Relaxed structures: C13H6S12

In C13H6S12, every S atom was replaced by O, Se or Te. Each began in the structure of C13H6S12, and the atoms and the lattice relaxed within its symmetry.

C13H6S12 (P-1), relaxed in rVV10 (our DFT code):
{"group": "P-1", "cell": {"a": 6.361, "b": 9.058, "c": 17.296, "alpha": 91.65, "beta": 98.29, "gamma": 109.39}, "sites": [["C", "2i", 0.0103, 0.6835, 0.8257], ["C", "2i", 0.0519, 0.9831, 0.644], ["C", "2i", 0.0812, 0.1145, 0.4184], ["C", "2i", 0.1599, 0.265, 0.1615], ["C", "2i", 0.161, 0.8637, 0.9537], ["C", "2i", 0.1745, 0.1413, 0.7798], ["C", "2i", 0.2454, 0.3273, 0.5342], ["C", "2i", 0.2901, 0.418, 0.2968], ["C", "2i", 0.3412, 0.0819, 0.7713], ["C", "2i", 0.365, 0.6671, 0.1394], ["C", "2i", 0.4129, 0.27, 0.5263], ["C", "2i", 0.4227, 0.514, 0.3598], ["C", "2i", 0.4613, 0.3654, 0.9032], ["H", "2i", 0.196, 0.6166, 0.1039], ["H", "2i", 0.2171, 0.8713, 0.017], ["H", "2i", 0.2437, 0.9754, 0.9296], ["H", "2i", 0.3616, 0.618, 0.1966], ["H", "2i", 0.4769, 0.4897, 0.9012], ["H", "2i", 0.4831, 0.3393, 0.9648], ["S", "2i", 0.0048, 0.4056, 0.2672], ["S", "2i", 0.0153, 0.7567, 0.528], ["S", "2i", 0.0349, 0.8819, 0.3037], ["S", "2i", 0.1467, 0.1828, 0.0663], ["S", "2i", 0.1604, 0.2497, 0.8635], ["S", "2i", 0.2305, 0.7068, 0.9048], ["S", "2i", 0.3022, 0.4859, 0.6039], ["S", "2i", 0.3252, 0.643, 0.4126], ["S", "2i", 0.3329, 0.9935, 0.6778], ["S", "2i", 0.357, 0.114, 0.4551], ["S", "2i", 0.3817, 0.2903, 0.2402], ["S", "2i", 0.4146, 0.8787, 0.1589]]}

C13H6S12 (P-1), relaxed in r2SCAN+D3(BJ) (VASP):
{"group": "P-1", "cell": {"a": 6.394, "b": 9.047, "c": 17.174, "alpha": 91.7, "beta": 98.41, "gamma": 109.75}, "sites": [["C", "2i", 0.0071, 0.6834, 0.8256], ["C", "2i", 0.0504, 0.9824, 0.6436], ["C", "2i", 0.0829, 0.1155, 0.4191], ["C", "2i", 0.157, 0.8628, 0.9534], ["C", "2i", 0.1613, 0.2651, 0.1617], ["C", "2i", 0.1733, 0.1413, 0.7788], ["C", "2i", 0.2464, 0.328, 0.5345], ["C", "2i", 0.2909, 0.4176, 0.2967], ["C", "2i", 0.3384, 0.0822, 0.7701], ["C", "2i", 0.3703, 0.6684, 0.1405], ["C", "2i", 0.4128, 0.2717, 0.5262], ["C", "2i", 0.4236, 0.5136, 0.3601], ["C", "2i", 0.4575, 0.3634, 0.9023], ["H", "2i", 0.2027, 0.6172, 0.1046], ["H", "2i", 0.2125, 0.8706, 0.0169], ["H", "2i", 0.2402, 0.9744, 0.9295], ["H", "2i", 0.3665, 0.6185, 0.1975], ["H", "2i", 0.4753, 0.4878, 0.9009], ["H", "2i", 0.4793, 0.3366, 0.9639], ["S", "2i", 0.0102, 0.4053, 0.2672], ["S", "2i", 0.0115, 0.7581, 0.5269], ["S", "2i", 0.0339, 0.8838, 0.3044], ["S", "2i", 0.1459, 0.1834, 0.0668], ["S", "2i", 0.1612, 0.2494, 0.862], ["S", "2i", 0.2233, 0.707, 0.9047], ["S", "2i", 0.3048, 0.485, 0.6043], ["S", "2i", 0.3276, 0.9942, 0.6768], ["S", "2i", 0.3282, 0.6399, 0.4134], ["S", "2i", 0.3549, 0.1162, 0.4553], ["S", "2i", 0.38, 0.2916, 0.2402], ["S", "2i", 0.4205, 0.8777, 0.1602]]}

C13H6Se12 (P-1), relaxed in r2SCAN+D3(BJ) (VASP):
{"group": "P-1", "cell": {"a": 6.658, "b": 9.243, "c": 18.318, "alpha": 91.04, "beta": 98.05, "gamma": 109.35}, "sites": [["C", "2i", 0.0199, 0.3351, 0.1774], ["C", "2i", 0.0287, 0.9799, 0.6591], ["C", "2i", 0.0923, 0.1074, 0.4011], ["C", "2i", 0.1281, 0.8562, 0.949], ["C", "2i", 0.1615, 0.139, 0.7957], ["C", "2i", 0.1823, 0.284, 0.1688], ["C", "2i", 0.2492, 0.3067, 0.5248], ["C", "2i", 0.3125, 0.451, 0.302], ["C", "2i", 0.3178, 0.0806, 0.7871], ["C", "2i", 0.3842, 0.659, 0.131], ["C", "2i", 0.408, 0.2507, 0.5181], ["C", "2i", 0.4302, 0.5385, 0.3626], ["C", "2i", 0.4611, 0.3773, 0.9122], ["H", "2i", 0.1696, 0.859, 0.0087], ["H", "2i", 0.212, 0.9659, 0.9279], ["H", "2i", 0.2187, 0.6055, 0.1028], ["H", "2i", 0.3958, 0.6218, 0.187], ["H", "2i", 0.4718, 0.497, 0.9071], ["H", "2i", 0.4911, 0.357, 0.9705], ["Se", "2i", 0.01, 0.7625, 0.543], ["Se", "2i", 0.0231, 0.4395, 0.2672], ["Se", "2i", 0.0592, 0.881, 0.2859], ["Se", "2i", 0.1517, 0.2538, 0.8809], ["Se", "2i", 0.1831, 0.1907, 0.0754], ["Se", "2i", 0.2056, 0.6929, 0.9031], ["Se", "2i", 0.2919, 0.4654, 0.5977], ["Se", "2i", 0.3153, 0.9876, 0.6937], ["Se", "2i", 0.3268, 0.6699, 0.4174], ["Se", "2i", 0.3714, 0.1023, 0.4404], ["Se", "2i", 0.4109, 0.3152, 0.248], ["Se", "2i", 0.4309, 0.8808, 0.1425]]}

C13H6Se12 (P-1), held on the lattice of C13H6S12, relaxed in rVV10 (our DFT code):
{"group": "P-1", "cell": {"a": 6.364, "b": 9.061, "c": 17.291, "alpha": 91.67, "beta": 98.28, "gamma": 109.38}, "sites": [["C", "2i", 0.0525, 0.0869, 0.3989], ["C", "2i", 0.084, 0.7293, 0.817], ["C", "2i", 0.0853, 0.2197, 0.1714], ["C", "2i", 0.0853, 0.0095, 0.662], ["C", "2i", 0.2442, 0.3042, 0.5267], ["C", "2i", 0.2558, 0.9374, 0.9493], ["C", "2i", 0.2573, 0.5765, 0.1234], ["C", "2i", 0.2579, 0.4211, 0.3034], ["C", "2i", 0.2591, 0.2087, 0.8005], ["C", "2i", 0.3955, 0.5218, 0.3625], ["C", "2i", 0.4049, 0.2417, 0.519], ["C", "2i", 0.412, 0.5475, 0.0724], ["C", "2i", 0.4218, 0.1487, 0.7907], ["H", "2i", 0.0804, 0.5192, 0.0961], ["H", "2i", 0.2841, 0.5391, 0.1823], ["H", "2i", 0.3066, 0.9367, 0.0122], ["H", "2i", 0.3319, 0.0512, 0.9269], ["H", "2i", 0.3829, 0.5896, 0.0145], ["H", "2i", 0.388, 0.4218, 0.0664], ["Se", "2i", 0.0069, 0.8459, 0.2791], ["Se", "2i", 0.0342, 0.761, 0.5449], ["Se", "2i", 0.0525, 0.5911, 0.728], ["Se", "2i", 0.0751, 0.121, 0.0714], ["Se", "2i", 0.2576, 0.3488, 0.8856], ["Se", "2i", 0.296, 0.8019, 0.1397], ["Se", "2i", 0.3035, 0.6735, 0.4166], ["Se", "2i", 0.3067, 0.4802, 0.5999], ["Se", "2i", 0.3436, 0.7749, 0.8971], ["Se", "2i", 0.352, 0.2712, 0.2484], ["Se", "2i", 0.355, 0.0857, 0.4357], ["Se", "2i", 0.3857, 0.0118, 0.6997]]}

C13H6Se12 (P-1), held on the lattice of C13H6S12, relaxed in r2SCAN+D3(BJ) (VASP):
{"group": "P-1", "cell": {"a": 6.399, "b": 8.998, "c": 17.238, "alpha": 91.7, "beta": 98.58, "gamma": 109.67}, "sites": [["C", "2i", 0.0608, 0.0901, 0.3992], ["C", "2i", 0.0771, 0.007, 0.6619], ["C", "2i", 0.0795, 0.7281, 0.8175], ["C", "2i", 0.0887, 0.2219, 0.1703], ["C", "2i", 0.2478, 0.3043, 0.5276], ["C", "2i", 0.2486, 0.2034, 0.7999], ["C", "2i", 0.2517, 0.9352, 0.9495], ["C", "2i", 0.2575, 0.418, 0.3035], ["C", "2i", 0.2715, 0.581, 0.1265], ["C", "2i", 0.395, 0.5198, 0.3629], ["C", "2i", 0.4091, 0.2445, 0.5188], ["C", "2i", 0.4104, 0.1443, 0.7894], ["C", "2i", 0.4238, 0.5504, 0.0757], ["H", "2i", 0.0957, 0.5225, 0.0992], ["H", "2i", 0.2985, 0.5442, 0.1854], ["H", "2i", 0.3044, 0.9353, 0.0123], ["H", "2i", 0.3271, 0.0498, 0.9273], ["H", "2i", 0.3891, 0.587, 0.0169], ["H", "2i", 0.4027, 0.4247, 0.0719], ["Se", "2i", 0.0112, 0.8492, 0.2796], ["Se", "2i", 0.0275, 0.7643, 0.5428], ["Se", "2i", 0.0476, 0.5959, 0.7274], ["Se", "2i", 0.074, 0.1238, 0.0706], ["Se", "2i", 0.2506, 0.339, 0.8861], ["Se", "2i", 0.3039, 0.6675, 0.4177], ["Se", "2i", 0.3092, 0.4769, 0.6017], ["Se", "2i", 0.3117, 0.8053, 0.1417], ["Se", "2i", 0.3354, 0.774, 0.8971], ["Se", "2i", 0.3504, 0.2727, 0.247], ["Se", "2i", 0.359, 0.0914, 0.4351], ["Se", "2i", 0.376, 0.0153, 0.6969]]}
